Crystal record: KCP (Cc)

This crystal was built from KCN (Cc) by replacing N by P.

Our DFT code relaxed the cell in r2SCAN, with our DFT code's soft PAW datasets, plane waves to 500 eV, Gaussian smearing of 0.02 eV. A copy was also relaxed with the hybrid HSE06 (VASP) and PBEsol (our DFT code).

Computing times, on virtual CPUs of a shared AMD EPYC server
Method | k-points | One run
r2SCAN (our DFT code) | 7×7×3 | 55 s on 1 CPU
PBEsol (our DFT code) | 7×7×3 | 31 s on 1 CPU
LAK (VASP) | 7×7×3 | not given
TM (VASP) | 7×7×3 | not given
HSE06 (VASP) | 4×4×2 | not given
HISS+SOC (our DFT code) | 4×4×2 | 2.7 min on 2 CPUs
RPA@r2SCAN (VASP) | n/a | not given
One run is the wall time to compute the 6-atom cell from scratch, at fixed geometry with those k-points, plus any analysis of its bands, orbitals and charges, which differs between methods. Semilocal runs correct the energies, forces and stresses of HSE06 (VASP) and HISS+SOC (our DFT code) for a coarse k-mesh, and a single run's time leaves them out. The RPA's time for a cell covers about twenty starts of its program, on the primitive cell and several k-meshes, which count as one run.

The formation energy's elemental references include diamond-cubic C and orthorhombic P. The HSE06 k-mesh is coarse, which can put its gap about 0.05 eV off.

The crystal is monoclinic (Cc). Its primitive cell in POSCAR format:
KCP
1.0
-4.1375 -2.3355 -0.2392
-4.1375 2.3355 -0.2392
2.3031 0 -9.3451
C P K
2 2 2
Direct
0.868 0.5372 0.6744
0.5372 0.868 0.1744
0.132 0.4526 0.808
0.4526 0.132 0.308
0.8347 0.1846 0.0382
0.1846 0.8347 0.5382

At 0 K, r2SCAN finds no imaginary vibration at the zone centre, though PBEsol finds a vibration that is very soft or unstable. In r2SCAN it is unstable against its elements. The RPA's numerical error is about 5 meV per atom in a crystal with a clear gap and 15 in one without, or at times three times that, so it doesn't resolve smaller differences. In RPA@r2SCAN (VASP), at the r2SCAN geometry, this crystal's formation energy from the elements is 0.346 eV/atom.

Property | r2SCAN | HSE06 | PBEsol
Band gap (eV) | 2.96 | 4.04 | 2.53
Formation energy (eV/atom) | 0.428 | 0.546 | 0.649
Volume per atom (Å³) | 30.53 | 31.95 | 30.58
Mean static permittivity | 5.8 | n/a | n/a

In r2SCAN the gap is indirect; the valence edge is mainly C p and P p; the conduction edge is mainly C p and P p. Local-orbital LDA in the program CP2K disagrees on the volume per atom, giving 25.50 Å³. TM in the program VASP disagrees on the volume per atom, giving 28.18 Å³. LDA in the program GPAW has no result, as its relaxation didn't settle in 14 steps. PBEsol+D3(BJ) in the program VASP has no result, as it relaxes the crystal to another structure.